Relaxed structures: Ge2BiSbTe5

The amount of As in Ge2BiSbTe5 was varied, by putting it in place of one Te atom (site 5 of 5) in cells of 36 and 9 atoms. In each cell the atoms and the lattice relaxed.

Ge2BiSbTe5 (R3m), relaxed in r2SCAN+rVV10 (VASP):
{"group": "R3m", "cell": {"a": 4.24, "c": 53.984}, "sites": [["Bi", "3a", 0, 0, 0.1008], ["Ge", "3a", 0, 0, 0.5082], ["Ge", "3a", 0, 0, 0.9081], ["Sb", "3a", 0, 0, 0.6912], ["Te", "3a", 0, 0, 0.2009], ["Te", "3a", 0, 0, 0.3957], ["Te", "3a", 0, 0, 0.6005], ["Te", "3a", 0, 0, 0.8016], ["Te", "3a", 0, 0, 0.9929]]}

Ge2BiSbTe5 (R3m), relaxed in optB88-vdW (SIESTA):
{"group": "R3m", "cell": {"a": 4.335, "c": 54.764}, "sites": [["Bi", "3a", 0, 0, 0.1], ["Ge", "3a", 0, 0, 0.508], ["Ge", "3a", 0, 0, 0.9095], ["Sb", "3a", 0, 0, 0.6907], ["Te", "3a", 0, 0, 0.201], ["Te", "3a", 0, 0, 0.3955], ["Te", "3a", 0, 0, 0.6023], ["Te", "3a", 0, 0, 0.8007], ["Te", "3a", 0, 0, 0.9923]]}

As substituting for Te (site 5 of 5) in Ge2BiSbTe5 (R3m), 5% As, relaxed in r2SCAN+rVV10 (VASP):
{"group": "R3m", "cell": {"a": 8.407, "c": 53.863}, "sites": [["As", "3a", 0, 0, 0.3992], ["Bi", "3a", 0, 0, 0.8993], ["Bi", "9b", 0.0003, 0.5001, 0.8994], ["Ge", "3a", 0, 0, 0.0912], ["Ge", "3a", 0, 0, 0.4916], ["Ge", "9b", 0.0042, 0.5021, 0.4913], ["Ge", "9b", 0.0266, 0.5133, 0.0898], ["Sb", "3a", 0, 0, 0.3096], ["Sb", "9b", 0.0006, 0.5003, 0.31], ["Te", "3a", 0, 0, 0.0085], ["Te", "3a", 0, 0, 0.1982], ["Te", "3a", 0, 0, 0.605], ["Te", "3a", 0, 0, 0.7979], ["Te", "9b", 0.0005, 0.5002, 0.6049], ["Te", "9b", 0.0024, 0.5012, 0.0086], ["Te", "9b", 0.1667, 0.3334, 0.5314], ["Te", "9b", 0.167, 0.334, 0.7325], ["Te", "9b", 0.1671, 0.3342, 0.1319]]}

As substituting for Te (site 5 of 5) in Ge2BiSbTe5 (R3m), 5% As, relaxed in rev-vdW-DF2 (VASP):
{"group": "R3m", "cell": {"a": 8.448, "c": 53.638}, "sites": [["As", "3a", 0, 0, 0.398], ["Bi", "3a", 0, 0, 0.8995], ["Bi", "9b", 0.0006, 0.5003, 0.8996], ["Ge", "3a", 0, 0, 0.091], ["Ge", "3a", 0, 0, 0.4917], ["Ge", "9b", 0.0048, 0.5024, 0.4913], ["Ge", "9b", 0.0255, 0.5128, 0.0894], ["Sb", "3a", 0, 0, 0.3102], ["Sb", "9b", 0.0008, 0.5004, 0.3107], ["Te", "3a", 0, 0, 0.0097], ["Te", "3a", 0, 0, 0.1978], ["Te", "3a", 0, 0, 0.6052], ["Te", "3a", 0, 0, 0.797], ["Te", "9b", 0, 0.5, 0.1978], ["Te", "9b", 0.0007, 0.5004, 0.6051], ["Te", "9b", 0.0033, 0.5016, 0.0099], ["Te", "9b", 0.167, 0.334, 0.7315], ["Te", "9b", 0.167, 0.334, 0.1313]]}

As substituting for Te (site 5 of 5) in Ge2BiSbTe5 (R3m), 5% As, relaxed in optB88-vdW (SIESTA):
{"group": "R3m", "cell": {"a": 8.602, "c": 54.858}, "sites": [["As", "3a", 0, 0, 0.3976], ["Bi", "3a", 0, 0, 0.9001], ["Bi", "9b", 0.0002, 0.5001, 0.9002], ["Ge", "3a", 0, 0, 0.0903], ["Ge", "3a", 0, 0, 0.4919], ["Ge", "9b", 0.0035, 0.5017, 0.4915], ["Ge", "9b", 0.0242, 0.5121, 0.0885], ["Sb", "3a", 0, 0, 0.3097], ["Sb", "9b", 0.0005, 0.5003, 0.3103], ["Te", "3a", 0, 0, 0.0087], ["Te", "3a", 0, 0, 0.1994], ["Te", "3a", 0, 0, 0.6051], ["Te", "3a", 0, 0, 0.7978], ["Te", "9b", 0.0008, 0.5004, 0.6049], ["Te", "9b", 0.0031, 0.5015, 0.0088], ["Te", "9b", 0.1667, 0.3335, 0.5327], ["Te", "9b", 0.1671, 0.3342, 0.731], ["Te", "9b", 0.1672, 0.3343, 0.132]]}

As substituting for Te (site 5 of 5) in Ge2BiSbTe5 (R3m), 20% As, relaxed in r2SCAN+rVV10 (VASP):
9
Lattice="2.0667 3.5796 0 -2.0667 3.5796 0 0 -2.3864 17.9002" pbc="T T T"
Sb 0 4.773 1.16
Te 0 2.386 3.245
Bi 0 0 5.378
Te 0 4.773 7.272
Ge 0 2.386 9.441
Te 0 0 10.888
Ge 0 4.773 13.326
As 0 2.386 14.337
Te 0 4.773 17.295

As substituting for Te (site 5 of 5) in Ge2BiSbTe5 (R3m), 20% As, relaxed in rev-vdW-DF2 (VASP):
9
Lattice="2.0787 3.6004 0 -2.0787 3.6004 0 0 -2.4003 17.7776" pbc="T T T"
Sb 0 4.801 1.104
Te 0 2.4 3.2
Bi 0 0 5.329
Te 0 4.801 7.246
Ge 0 2.4 9.389
Te 0 0 10.868
Ge 0 4.801 13.253
As 0 2.4 14.302
Te 0 4.801 17.087

As substituting for Te (site 5 of 5) in Ge2BiSbTe5 (R3m), 20% As, relaxed in optB88-vdW (SIESTA):
9
Lattice="2.1198 3.6717 0 -2.1198 3.6717 0 0 -2.4478 18.1697" pbc="T T T"
Sb 0 4.896 1.162
Te 0 2.448 3.28
Bi 0 0 5.414
Te 0 4.896 7.317
Ge 0 2.448 9.592
Te 0 0 11.075
Ge 0 4.896 13.575
As 0 2.448 14.628
Te 0 4.896 17.537
